Relaxed structures from a DFT study of interstitial Cl in As2Se3 (P21/c)

They can include metastable forms and reference structures, such as a clean host or a free molecule. Learned potentials proposed many of the starting structures, and made any amorphous part.

A periodic cell (As24ClSe36, charge +1), relaxed in r2SCAN+rVV10:
61
Lattice="0 9.9959 0 0.1042 0 12.0943 12.9675 0 0.0064" pbc="T T T"
As 3.616 6.622 0.146
As 8.125 6.731 0.13
As 12.385 6.722 0.161
Se 4.297 8.634 1.192
Se 0.065 8.766 1.217
Se 8.822 8.75 1.191
Cl 6.379 0.833 1.354
Se 10.617 2.03 1.474
Se 1.969 2.083 1.455
Se 6.183 3.02 1.456
Se 2.107 5.827 1.893
Se 6.663 5.896 1.934
Se 10.886 5.859 1.892
As 1.597 7.961 2.907
As 5.882 7.982 2.897
As 10.331 7.978 2.907
As 0.482 3.029 3.164
As 9.252 3.062 3.226
As 4.519 3.354 3.464
Se 12.902 0.883 4.14
Se 4.227 1.032 4.071
Se 8.598 0.955 4.201
Se 0.193 6.971 4.64
Se 4.526 6.984 4.633
Se 8.878 7.019 4.62
Se 1.992 3.784 4.934
Se 10.815 3.803 4.907
Se 6.311 3.881 4.98
As 2.692 1.661 5.872
As 11.442 1.72 5.912
As 7.038 1.756 5.877
As 1.629 8.201 6.209
As 5.949 8.241 6.225
As 10.275 8.24 6.22
Se 2.313 6.156 7.256
Se 6.609 6.21 7.283
Se 10.908 6.188 7.274
Se 4.086 2.852 7.508
Se 12.881 2.912 7.515
Se 8.463 2.955 7.475
Se 0.137 9.05 7.933
Se 4.424 9.077 7.946
Se 8.746 9.11 7.919
As 3.859 6.946 8.934
As 12.493 6.934 8.935
As 8.189 6.996 8.939
As 11.417 1.924 9.227
As 7.103 1.952 9.228
As 2.706 1.829 9.254
Se 2.034 4.008 10.104
Se 6.45 4.13 10.072
Se 10.903 4.084 10.196
Se 2.404 7.93 10.647
Se 6.782 7.967 10.689
Se 11.093 7.958 10.658
Se 8.745 1.246 10.861
Se 12.928 1.146 10.961
Se 4.318 1.256 10.992
As 4.698 3.529 11.632
As 0.598 3.237 11.933
As 9.386 3.285 11.926

A periodic cell (As24ClSe36, charge -1), relaxed in r2SCAN+rVV10:
61
Lattice="0 9.9959 0 0.1042 0 12.0943 12.9675 0 0.0064" pbc="T T T"
As 8.113 6.994 0.072
As 4.072 7.063 0.076
As 12.222 6.609 0.18
Se 0.049 8.621 1.205
Se 8.678 9.049 1.177
Se 4.637 9.12 1.175
Se 1.898 1.856 1.491
Se 10.514 2.068 1.477
Se 6.222 2.234 1.503
Se 10.322 6.001 1.661
Se 2.73 6.069 1.762
Se 6.62 6.092 1.814
Cl 0.081 4.893 2.37
As 1.765 8.033 2.812
As 10.202 8.08 2.824
As 6.101 8.205 2.864
As 4.766 3.151 3.227
As 0.35 2.61 3.287
As 9.223 3.107 3.261
Se 4.273 0.995 4.209
Se 8.521 1.002 4.233
Se 4.628 7.172 4.535
Se 12.928 0.465 4.57
Se 0.495 6.931 4.583
Se 8.848 7.067 4.587
Se 1.874 3.69 4.871
Se 10.9 3.694 4.882
Se 6.346 3.94 4.882
As 2.721 1.739 5.943
As 7.013 1.89 5.93
As 11.388 1.609 6.016
As 10.37 8.204 6.155
As 1.721 8.27 6.2
As 6.018 8.373 6.164
Se 10.935 6.141 7.227
Se 6.673 6.322 7.214
Se 2.422 6.224 7.253
Se 4.084 3.059 7.512
Se 8.44 3.093 7.528
Se 12.776 2.897 7.589
Se 0.109 9.034 7.878
Se 4.5 9.196 7.871
Se 8.916 9.18 7.85
As 12.524 6.921 8.894
As 3.96 7.076 8.911
As 8.205 7.13 8.905
As 2.724 2.004 9.246
As 6.981 2.119 9.224
As 11.368 1.909 9.303
Se 6.403 4.233 10.246
Se 2.098 4.072 10.293
Se 10.825 4.058 10.281
Se 6.821 8.299 10.518
Se 11.133 7.96 10.594
Se 2.537 8.063 10.617
Se 12.954 1.061 10.913
Se 4.337 1.274 10.903
Se 8.499 1.284 10.915
As 0.602 3.102 12.002
As 9.237 3.31 11.957
As 4.878 3.355 11.951

A periodic cell (As24ClSe36, charge +1), relaxed in HSE06:
61
Lattice="0 9.9959 0 0.1042 0 12.0943 12.9675 0 0.0064" pbc="T T T"
As 8.028 6.816 0.11
As 12.299 6.798 0.13
As 3.819 6.859 0.104
Se 2.309 1.866 1.091
Se 0.032 8.791 1.206
Se 4.484 8.864 1.194
Se 8.582 8.864 1.186
Se 10.379 1.936 1.538
Se 6.199 2.124 1.476
Se 10.649 6.036 1.739
Se 6.53 5.926 1.813
Se 2.313 5.981 1.755
Cl 12.755 4.104 2.741
As 1.647 8.021 2.819
As 10.159 8.096 2.834
As 5.991 8.012 2.863
As 8.997 2.956 3.243
As 4.841 3.092 3.232
As 1.122 2.506 3.257
Se 8.425 0.848 4.225
Se 4.237 0.947 4.173
Se 12.787 0.81 4.254
Se 0.299 7.022 4.566
Se 4.565 7.024 4.562
Se 8.857 7.017 4.573
Se 6.368 3.779 4.941
Se 2.122 3.719 5.012
Se 10.434 3.744 5.013
As 2.888 1.694 6.035
As 6.973 1.702 5.952
As 11.285 1.756 5.965
As 1.648 8.239 6.166
As 5.972 8.213 6.157
As 10.268 8.203 6.169
Se 6.605 6.193 7.236
Se 10.934 6.183 7.233
Se 2.279 6.218 7.253
Se 8.396 2.87 7.546
Se 12.694 2.936 7.537
Se 4.226 2.975 7.596
Se 0.098 9.07 7.836
Se 4.467 9.088 7.85
Se 8.766 9.056 7.869
As 3.877 7.013 8.885
As 8.159 6.978 8.897
As 12.488 6.99 8.883
As 2.708 2.022 9.223
As 7.012 1.92 9.298
As 11.371 1.918 9.307
Se 2.087 4.128 10.146
Se 6.481 4.069 10.226
Se 10.883 4.007 10.376
Se 2.504 8.033 10.602
Se 6.758 8.019 10.579
Se 11.091 8.011 10.585
Se 13.035 1.111 10.852
Se 8.595 1.182 10.936
Se 4.151 1.338 11.059
As 0.722 3.153 11.874
As 9.243 3.207 11.993
As 4.98 3.416 11.982

A periodic cell (As24ClSe36, net moment 1 μB), relaxed in HSE06:
61
Lattice="0 9.9959 0 0.1042 0 12.0943 12.9675 0 0.0064" pbc="T T T"
As 8.037 6.798 0.125
As 12.299 6.771 0.145
As 3.794 6.856 0.115
Se 2.218 1.88 1.059
Se 0.015 8.79 1.192
Se 4.455 8.877 1.186
Se 8.621 8.854 1.173
Se 10.364 1.925 1.517
Se 6.195 2.084 1.487
Se 6.523 5.948 1.827
Se 2.292 5.991 1.776
Se 10.676 6.004 1.776
Cl 12.826 3.946 2.734
As 1.609 8.032 2.829
As 10.186 8.086 2.835
As 5.979 8.047 2.85
As 8.998 2.97 3.218
As 4.82 3.086 3.205
As 1.178 2.349 3.368
Se 8.434 0.877 4.232
Se 4.211 0.97 4.188
Se 12.623 0.728 4.409
Se 0.285 6.988 4.569
Se 8.854 7.042 4.575
Se 4.565 7.065 4.562
Se 6.361 3.806 4.895
Se 10.431 3.772 4.969
Se 2.112 3.773 5.07
As 6.989 1.76 5.955
As 11.161 1.771 6.022
As 2.918 1.774 6.075
As 5.969 8.246 6.165
As 10.282 8.204 6.178
As 1.595 8.261 6.166
Se 2.273 6.243 7.242
Se 6.598 6.213 7.224
Se 10.926 6.166 7.23
Se 12.643 2.942 7.539
Se 8.41 2.967 7.514
Se 4.318 3.029 7.576
Se 4.453 9.102 7.852
Se 8.781 9.053 7.881
Se 13.023 9.055 7.865
As 3.855 7.018 8.884
As 8.159 6.968 8.891
As 12.481 6.959 8.889
As 2.876 1.997 9.218
As 7.011 1.978 9.252
As 11.334 1.955 9.31
Se 2.251 4.099 10.143
Se 6.502 4.098 10.244
Se 10.793 4.037 10.363
Se 2.479 8.019 10.606
Se 6.771 8 10.588
Se 11.084 7.976 10.596
Se 13.027 1.175 10.825
Se 4.428 1.228 10.881
Se 8.559 1.183 10.91
As 0.78 3.189 11.857
As 4.957 3.295 11.939
As 9.196 3.195 11.995

A periodic cell (As24ClSe36, charge -1), relaxed in HSE06:
61
Lattice="0 9.9959 0 0.1042 0 12.0943 12.9675 0 0.0064" pbc="T T T"
As 12.422 7.018 0.072
As 8.399 7.082 0.081
As 3.574 6.6 0.189
Se 4.365 8.605 1.208
Se 0.026 9.049 1.173
Se 8.96 9.122 1.179
Se 6.202 1.874 1.498
Se 1.844 2.084 1.472
Se 10.523 2.253 1.506
Se 1.69 6.024 1.657
Se 7.051 6.106 1.763
Se 10.943 6.135 1.805
Cl 4.421 4.899 2.38
As 6.081 8.046 2.805
As 1.539 8.091 2.809
As 10.421 8.225 2.861
As 9.092 3.155 3.239
As 4.669 2.613 3.291
As 0.589 3.11 3.269
Se 8.601 1.02 4.22
Se 12.847 1.027 4.24
Se 8.969 7.202 4.53
Se 4.315 0.478 4.582
Se 4.855 6.944 4.582
Se 0.203 7.104 4.575
Se 2.263 3.664 4.889
Se 6.188 3.67 4.869
Se 10.675 3.929 4.88
As 7.042 1.736 5.94
As 11.336 1.893 5.924
As 2.758 1.593 6.01
As 1.709 8.207 6.153
As 6.044 8.277 6.209
As 10.343 8.37 6.168
Se 2.269 6.157 7.223
Se 10.996 6.334 7.213
Se 6.741 6.246 7.26
Se 8.386 3.034 7.518
Se 12.74 3.067 7.534
Se 4.121 2.865 7.587
Se 0.261 9.163 7.84
Se 4.413 9.012 7.861
Se 8.829 9.175 7.867
As 3.86 6.918 8.874
As 8.287 7.077 8.903
As 12.518 7.132 8.899
As 11.305 2.107 9.234
As 2.736 1.895 9.307
As 7.053 1.984 9.254
Se 2.189 4.022 10.284
Se 6.421 4.03 10.303
Se 10.724 4.198 10.257
Se 11.151 8.286 10.517
Se 2.502 7.934 10.593
Se 6.891 8.054 10.612
Se 4.318 1.064 10.908
Se 8.663 1.275 10.903
Se 12.825 1.293 10.916
As 0.594 3.305 11.946
As 9.199 3.344 11.947
As 4.924 3.093 12

A periodic cell (As24ClSe36, net moment 1 μB), relaxed in HSE06:
61
Lattice="0 9.9959 0 0.1042 0 12.0943 12.9675 0 0.0064" pbc="T T T"
As 3.578 6.619 0.13
As 12.417 6.922 0.108
As 8.383 7.065 0.064
Se 4.393 8.64 1.139
Se 0.066 8.962 1.163
Se 8.919 9.087 1.193
Se 6.155 1.778 1.489
Se 1.82 2.057 1.464
Se 10.532 2.199 1.5
Se 1.866 5.964 1.74
Se 10.919 6.122 1.858
Se 7.176 6.294 2.047
Cl 4.908 5.034 2.112
As 1.582 8.068 2.826
As 10.438 8.236 2.882
As 5.986 8.251 2.889
As 0.538 3.102 3.23
As 9.117 3.145 3.224
As 4.701 2.646 3.251
Se 8.616 1.031 4.233
Se 12.839 1.024 4.233
Se 4.226 0.588 4.457
Se 4.788 7.036 4.59
Se 0.203 7.109 4.575
Se 8.981 7.259 4.567
Se 2.204 3.741 4.84
Se 6.213 3.684 4.841
Se 10.691 3.93 4.862
As 7.043 1.753 5.937
As 11.343 1.905 5.926
As 2.684 1.689 5.967
As 1.666 8.235 6.178
As 10.364 8.383 6.234
As 6.026 8.292 6.25
Se 2.276 6.173 7.202
Se 6.705 6.234 7.246
Se 10.98 6.306 7.217
Se 4.095 2.887 7.549
Se 8.367 3.039 7.527
Se 12.746 3.079 7.534
Se 4.412 9.044 7.894
Se 0.223 9.138 7.892
Se 8.819 9.145 7.925
As 3.824 6.94 8.881
As 8.267 7.022 8.892
As 12.525 7.061 8.897
As 11.319 2.089 9.224
As 2.709 1.885 9.258
As 7.04 1.976 9.26
Se 2.191 3.999 10.272
Se 6.377 4.005 10.329
Se 10.727 4.167 10.264
Se 2.432 7.946 10.591
Se 6.875 8.011 10.627
Se 11.149 8.155 10.57
Se 4.298 1.005 10.834
Se 8.659 1.26 10.902
Se 12.833 1.268 10.905
As 0.589 3.285 11.933
As 4.874 3.001 11.979
As 9.21 3.315 11.958

A periodic cell (As24ClSe36, charge +1), relaxed in DD-RSH-CAM:
61
Lattice="0 9.9959 0 0.1042 0 12.0943 12.9675 0 0.0064" pbc="T T T"
As 8.03 6.818 0.112
As 12.3 6.8 0.129
As 3.818 6.861 0.106
Se 2.301 1.871 1.102
Se 0.033 8.792 1.206
Se 4.482 8.866 1.196
Se 8.585 8.864 1.188
Se 10.379 1.936 1.539
Se 6.197 2.123 1.476
Se 10.654 6.035 1.74
Se 6.531 5.927 1.813
Se 2.312 5.982 1.755
Cl 12.754 4.104 2.742
As 1.645 8.022 2.82
As 10.161 8.094 2.836
As 5.99 8.013 2.863
As 8.997 2.956 3.243
As 4.843 3.093 3.231
As 1.117 2.515 3.257
Se 8.424 0.849 4.224
Se 12.79 0.812 4.25
Se 4.235 0.95 4.171
Se 0.3 7.02 4.567
Se 4.566 7.022 4.561
Se 8.858 7.015 4.573
Se 6.369 3.78 4.939
Se 2.122 3.72 5.01
Se 10.433 3.747 5.011
As 2.888 1.696 6.035
As 6.973 1.703 5.951
As 11.288 1.76 5.961
As 1.649 8.236 6.166
As 5.972 8.21 6.157
As 10.269 8.201 6.17
Se 6.605 6.192 7.237
Se 10.934 6.182 7.234
Se 2.278 6.217 7.255
Se 8.396 2.87 7.545
Se 12.694 2.937 7.536
Se 4.225 2.975 7.595
Se 0.098 9.068 7.835
Se 4.467 9.086 7.849
Se 8.766 9.054 7.869
As 3.876 7.012 8.886
As 8.158 6.977 8.898
As 12.487 6.989 8.884
As 2.711 2.02 9.224
As 7.014 1.919 9.297
As 11.374 1.918 9.306
Se 2.085 4.126 10.145
Se 6.478 4.066 10.227
Se 10.882 4.006 10.375
Se 2.505 8.034 10.603
Se 6.76 8.021 10.581
Se 11.092 8.013 10.585
Se 13.037 1.111 10.852
Se 8.596 1.18 10.935
Se 4.15 1.335 11.059
As 0.719 3.153 11.873
As 9.244 3.205 11.991
As 4.976 3.412 11.982

A periodic cell (As24ClSe36, net moment 1 μB), relaxed in DD-RSH-CAM:
61
Lattice="0 9.9959 0 0.1042 0 12.0943 12.9675 0 0.0064" pbc="T T T"
As 8.038 6.8 0.126
As 12.3 6.773 0.144
As 3.793 6.858 0.117
Se 2.212 1.883 1.063
Se 0.015 8.791 1.192
Se 4.454 8.877 1.187
Se 8.623 8.854 1.175
Se 10.365 1.925 1.517
Se 6.194 2.083 1.487
Se 6.523 5.95 1.827
Se 2.291 5.992 1.777
Se 10.681 6.002 1.777
Cl 12.827 3.942 2.736
As 1.607 8.032 2.829
As 10.188 8.084 2.836
As 5.978 8.048 2.85
As 9 2.971 3.217
As 4.823 3.087 3.204
As 1.177 2.354 3.368
Se 8.433 0.878 4.232
Se 4.211 0.973 4.187
Se 12.622 0.734 4.406
Se 0.286 6.986 4.569
Se 8.856 7.04 4.575
Se 4.566 7.064 4.562
Se 6.362 3.807 4.894
Se 10.431 3.774 4.967
Se 2.111 3.775 5.069
As 6.988 1.762 5.954
As 11.16 1.774 6.02
As 2.918 1.777 6.074
As 5.969 8.244 6.166
As 10.283 8.201 6.179
As 1.595 8.259 6.166
Se 2.272 6.241 7.243
Se 6.598 6.212 7.225
Se 10.926 6.164 7.232
Se 12.642 2.943 7.538
Se 8.409 2.968 7.514
Se 4.316 3.031 7.575
Se 4.452 9.1 7.852
Se 8.782 9.051 7.881
Se 13.023 9.053 7.864
As 3.853 7.018 8.885
As 8.158 6.967 8.892
As 12.48 6.958 8.89
As 2.877 1.997 9.218
As 7.012 1.977 9.252
As 11.336 1.955 9.309
Se 2.25 4.097 10.142
Se 6.502 4.096 10.244
Se 10.793 4.035 10.363
Se 2.479 8.02 10.607
Se 6.773 8.001 10.589
Se 11.085 7.977 10.595
Se 13.027 1.174 10.824
Se 4.428 1.227 10.88
Se 8.56 1.181 10.908
As 0.778 3.189 11.856
As 4.956 3.293 11.939
As 9.197 3.193 11.994

A periodic cell (As24ClSe36, charge -1), relaxed in DD-RSH-CAM:
61
Lattice="0 9.9959 0 0.1042 0 12.0943 12.9675 0 0.0064" pbc="T T T"
As 12.426 7.019 0.074
As 8.397 7.084 0.083
As 3.575 6.6 0.19
Se 4.365 8.605 1.209
Se 0.026 9.05 1.176
Se 8.959 9.123 1.18
Se 6.198 1.875 1.5
Se 1.843 2.084 1.472
Se 10.522 2.252 1.505
Se 1.692 6.024 1.658
Se 7.05 6.108 1.763
Se 10.944 6.137 1.805
Cl 4.421 4.897 2.379
As 6.078 8.045 2.806
As 1.54 8.091 2.81
As 10.421 8.226 2.861
As 9.094 3.157 3.238
As 4.667 2.618 3.291
As 0.591 3.111 3.268
Se 8.6 1.024 4.219
Se 12.846 1.029 4.24
Se 8.97 7.201 4.529
Se 4.318 0.482 4.582
Se 4.854 6.943 4.582
Se 0.204 7.103 4.575
Se 2.264 3.665 4.888
Se 6.187 3.672 4.869
Se 10.675 3.931 4.879
As 7.042 1.739 5.938
As 11.336 1.896 5.923
As 2.759 1.595 6.009
As 1.709 8.205 6.155
As 6.043 8.274 6.209
As 10.343 8.368 6.168
Se 2.268 6.155 7.224
Se 10.996 6.333 7.215
Se 6.74 6.245 7.262
Se 8.384 3.036 7.517
Se 12.738 3.068 7.534
Se 4.119 2.866 7.587
Se 0.262 9.161 7.841
Se 4.412 9.01 7.86
Se 8.829 9.173 7.866
As 3.859 6.917 8.874
As 8.285 7.077 8.903
As 12.518 7.132 8.9
As 11.305 2.106 9.234
As 2.737 1.894 9.307
As 7.055 1.983 9.253
Se 2.189 4.02 10.284
Se 6.421 4.028 10.303
Se 10.723 4.196 10.256
Se 11.154 8.287 10.52
Se 2.505 7.934 10.594
Se 6.891 8.056 10.613
Se 4.319 1.063 10.907
Se 8.664 1.273 10.902
Se 12.824 1.292 10.915
As 0.593 3.303 11.945
As 9.198 3.342 11.945
As 4.923 3.091 11.998

A periodic cell (As24ClSe36, net moment 1 μB), relaxed in DD-RSH-CAM:
61
Lattice="0 9.9959 0 0.1042 0 12.0943 12.9675 0 0.0064" pbc="T T T"
As 3.581 6.617 0.132
As 12.42 6.923 0.111
As 8.381 7.068 0.067
Se 4.394 8.638 1.14
Se 0.068 8.963 1.165
Se 8.921 9.091 1.194
Se 6.15 1.78 1.49
Se 1.818 2.056 1.464
Se 10.531 2.199 1.499
Se 1.868 5.964 1.741
Se 10.919 6.125 1.858
Se 7.172 6.294 2.044
Cl 4.905 5.027 2.114
As 1.583 8.068 2.827
As 5.986 8.249 2.889
As 10.437 8.238 2.882
As 0.539 3.102 3.229
As 9.12 3.147 3.223
As 4.701 2.653 3.252
Se 8.615 1.035 4.233
Se 12.838 1.027 4.233
Se 4.227 0.594 4.454
Se 4.788 7.035 4.59
Se 0.205 7.108 4.575
Se 8.982 7.258 4.565
Se 2.204 3.742 4.838
Se 6.212 3.688 4.842
Se 10.692 3.933 4.861
As 7.042 1.756 5.936
As 11.342 1.908 5.925
As 2.683 1.691 5.966
As 1.668 8.233 6.179
As 6.025 8.289 6.249
As 10.362 8.379 6.234
Se 2.276 6.172 7.204
Se 6.704 6.234 7.249
Se 10.98 6.305 7.219
Se 4.092 2.889 7.548
Se 8.365 3.041 7.526
Se 12.745 3.081 7.534
Se 4.412 9.041 7.894
Se 0.224 9.135 7.893
Se 8.818 9.143 7.925
As 3.823 6.938 8.881
As 8.265 7.022 8.894
As 12.524 7.061 8.899
As 11.32 2.088 9.224
As 2.711 1.884 9.257
As 7.041 1.975 9.259
Se 2.191 3.997 10.271
Se 6.377 4.002 10.327
Se 10.726 4.165 10.263
Se 2.436 7.944 10.594
Se 6.874 8.011 10.629
Se 11.152 8.156 10.572
Se 4.298 1.004 10.833
Se 8.66 1.259 10.9
Se 12.833 1.266 10.904
As 0.589 3.283 11.932
As 4.872 3.001 11.976
As 9.21 3.314 11.956

A periodic cell (As24ClSe36, charge -1), relaxed in HSE06:
61
Lattice="0 9.9959 0 0.1042 0 12.0943 12.9675 0 0.0064" pbc="T T T"
As 8.1 7.018 0.07
As 4.076 7.082 0.079
As 12.219 6.6 0.193
Se 0.042 8.605 1.206
Se 8.671 9.049 1.178
Se 4.638 9.121 1.177
Se 1.879 1.874 1.496
Se 10.489 2.085 1.477
Se 6.201 2.253 1.504
Se 10.335 6.024 1.661
Se 2.728 6.106 1.761
Se 6.621 6.135 1.803
Cl 0.099 4.899 2.378
As 1.758 8.046 2.803
As 10.184 8.091 2.813
As 6.099 8.225 2.859
As 4.769 3.156 3.237
As 0.346 2.613 3.289
As 9.234 3.11 3.273
Se 4.279 1.02 4.218
Se 8.524 1.027 4.238
Se 4.646 7.202 4.528
Se 12.96 0.478 4.587
Se 0.533 6.944 4.58
Se 8.848 7.104 4.579
Se 1.866 3.67 4.867
Se 10.908 3.664 4.894
Se 6.353 3.929 4.878
As 2.72 1.736 5.938
As 7.014 1.893 5.922
As 11.403 1.593 6.015
As 10.354 8.207 6.158
As 1.722 8.277 6.207
As 6.02 8.37 6.166
Se 10.914 6.157 7.228
Se 6.674 6.334 7.21
Se 2.419 6.246 7.258
Se 4.063 3.034 7.516
Se 8.417 3.067 7.532
Se 12.766 2.865 7.592
Se 8.906 9.163 7.844
Se 0.091 9.012 7.859
Se 4.506 9.175 7.864
As 12.505 6.918 8.879
As 3.965 7.077 8.901
As 8.196 7.132 8.896
As 6.982 2.107 9.232
As 11.381 1.895 9.311
As 2.731 1.984 9.252
Se 2.099 4.031 10.301
Se 10.834 4.022 10.288
Se 6.402 4.197 10.255
Se 6.829 8.286 10.515
Se 11.147 7.934 10.598
Se 2.568 8.054 10.61
Se 12.963 1.064 10.912
Se 4.341 1.275 10.901
Se 8.502 1.293 10.914
As 4.876 3.344 11.945
As 0.601 3.093 11.998
As 9.238 3.305 11.951

A periodic cell (As24ClSe36, charge -1), relaxed in DD-RSH-CAM:
61
Lattice="0 9.9959 0 0.1042 0 12.0943 12.9675 0 0.0064" pbc="T T T"
As 8.104 7.019 0.072
As 4.074 7.084 0.081
As 12.22 6.6 0.194
Se 0.042 8.605 1.206
Se 8.671 9.05 1.18
Se 4.637 9.122 1.178
Se 1.876 1.875 1.497
Se 10.488 2.085 1.476
Se 6.2 2.252 1.503
Se 10.337 6.024 1.663
Se 2.727 6.108 1.761
Se 6.621 6.137 1.803
Cl 0.099 4.897 2.377
As 1.756 8.045 2.804
As 10.185 8.091 2.814
As 6.098 8.226 2.859
As 4.771 3.157 3.236
As 0.345 2.618 3.289
As 9.236 3.111 3.272
Se 4.278 1.024 4.217
Se 8.524 1.029 4.237
Se 4.648 7.201 4.527
Se 12.963 0.482 4.586
Se 0.532 6.943 4.58
Se 8.849 7.103 4.579
Se 1.865 3.672 4.867
Se 10.909 3.665 4.893
Se 6.353 3.931 4.877
As 2.719 1.739 5.936
As 7.013 1.896 5.921
As 11.403 1.595 6.013
As 10.354 8.205 6.159
As 1.72 8.274 6.207
As 6.02 8.368 6.166
Se 10.913 6.155 7.229
Se 6.674 6.333 7.213
Se 2.417 6.245 7.26
Se 4.062 3.036 7.515
Se 8.416 3.068 7.532
Se 12.764 2.866 7.591
Se 8.907 9.162 7.845
Se 0.09 9.01 7.858
Se 4.506 9.173 7.864
As 12.504 6.917 8.879
As 3.963 7.077 8.901
As 8.195 7.132 8.897
As 6.983 2.106 9.232
As 11.382 1.894 9.311
As 2.732 1.983 9.251
Se 2.099 4.028 10.301
Se 10.834 4.02 10.288
Se 6.4 4.196 10.254
Se 6.832 8.287 10.518
Se 11.15 7.934 10.599
Se 2.569 8.056 10.61
Se 12.964 1.063 10.911
Se 4.341 1.273 10.899
Se 8.502 1.292 10.913
As 4.876 3.342 11.943
As 9.238 3.304 11.949
As 0.601 3.091 11.996

A periodic cell (As24ClSe36, atomic moments summing to 0.7 μB), relaxed in r2SCAN+rVV10:
61
Lattice="0 9.9959 0 0.1042 0 12.0943 12.9675 0 0.0064" pbc="T T T"
As 3.66 6.764 0.135
As 8.117 6.844 0.111
As 12.364 6.791 0.119
Se 6.541 1.852 1.057
Se 4.345 8.798 1.192
Se 8.785 8.879 1.182
Se 12.949 8.863 1.173
Se 1.751 1.904 1.508
Se 10.534 2.058 1.487
Se 10.853 5.918 1.838
Se 2.024 5.979 1.773
Se 6.622 5.957 1.784
Cl 4.166 3.954 2.731
As 5.938 8.017 2.84
As 1.549 8.078 2.838
As 10.306 8.036 2.859
As 0.359 2.964 3.203
As 9.136 3.071 3.198
As 5.491 2.34 3.364
Se 8.53 0.937 4.19
Se 12.754 0.854 4.228
Se 3.947 0.693 4.376
Se 0.197 7.016 4.575
Se 4.589 6.956 4.574
Se 8.871 7.037 4.567
Se 10.677 3.815 4.894
Se 1.79 3.791 4.962
Se 6.431 3.789 5.067
As 2.526 1.777 6.014
As 11.313 1.759 5.965
As 7.229 1.777 6.083
As 1.643 8.206 6.168
As 10.293 8.248 6.159
As 5.918 8.264 6.157
Se 2.293 6.157 7.228
Se 6.601 6.234 7.244
Se 10.929 6.205 7.224
Se 4.03 2.961 7.531
Se 12.748 2.996 7.515
Se 8.64 3.058 7.578
Se 0.144 9.084 7.883
Se 4.39 9.079 7.87
Se 8.783 9.129 7.863
As 3.85 6.964 8.898
As 8.185 7.027 8.897
As 12.493 6.979 8.9
As 7.176 2.012 9.214
As 2.68 1.969 9.292
As 11.326 1.988 9.253
Se 6.555 4.126 10.151
Se 10.824 4.127 10.243
Se 2.142 4.071 10.344
Se 2.428 7.999 10.597
Se 6.784 8.042 10.614
Se 11.081 8.024 10.59
Se 4.356 1.165 10.832
Se 8.752 1.222 10.873
Se 12.883 1.176 10.913
As 5.085 3.187 11.882
As 0.558 3.2 12
As 9.28 3.302 11.95
